Computed properties of Mg2Hg4SeS5 (P1)

Mg2Hg4SeS5 was modelled from MgHg2S3 (Imm2) by rearranging the Mg and Hg atoms into a pattern of space group Cm, then replacing 16.7% of the S by Se in an ordered pattern.

The geometry is from r2SCAN (our DFT code, 500 eV cutoff). Values from the hybrid HSE06 (VASP) and PBEsol (our DFT code) follow a separate relaxation.

Computing times, on virtual CPUs of a shared AMD EPYC server
Method | k-points | One run
r2SCAN (our DFT code) | 4×4×4 | 2.5 min on 1 CPU
PBEsol (our DFT code) | 4×4×4 | 1.8 min on 1 CPU
r2SCAN+rVV10+SOC (our DFT code) | 4×4×4 | 1.7 min on 6 CPUs
HSE06 (VASP) | 2×2×2 | not given
One run is the wall time to compute the 12-atom cell from scratch, at fixed geometry with those k-points, plus any analysis of its bands, orbitals and charges, which differs between methods. Semilocal runs correct the energies, forces and stresses of HSE06 (VASP) for a coarse k-mesh, and a single run's time leaves them out.

Spin-orbit coupling is left out of the properties listed below, though the crystal holds Hg. The formation energy's elemental references include the S8 molecule. The HSE06 k-mesh is coarse, which can put its gap about 0.05 eV off.

Band gap (eV): r2SCAN gives 0.76, HSE06 gives 1.35, PBEsol gives 0.34
Formation energy (eV/atom): r2SCAN gives −0.685, HSE06 gives −0.651, PBEsol gives −0.583
Volume per atom (Å³): r2SCAN gives 25.41, HSE06 gives 25.42, PBEsol gives 24.92
Bulk modulus (GPa): r2SCAN gives 57, PBEsol gives 57

In r2SCAN the gap is direct in this ordered cell; the valence edge is mainly S p; the conduction edge is mainly Hg s and S s.

At 0 K, PBEsol finds no imaginary vibration at the zone centre. Its r2SCAN energy of mixing from MgHg2S3 and MgHg2Se3 in the Cm structure is +5 meV/atom.

The crystal is triclinic (P1). Its primitive cell in extended XYZ format, in Å:
12
Lattice="-4.1677 -0.0195 -5.889 -4.1361 -0.0102 5.8666 2.0606 6.2572 2.9494" pbc="T T T"
Mg 2.007 6.25 2.883
Mg -2.069 2.158 -2.907
Hg -4.115 0.01 -0.033
Hg -2.076 2.042 2.948
Hg -4.126 4.084 5.88
Hg -4.181 4.151 -0.004
Se -6.302 0.053 1.461
S 0.054 6.239 4.366
S -6.235 4.151 1.54
S -2.097 4.141 1.488
S -4.211 1.99 4.389
S -4.101 2.098 -1.531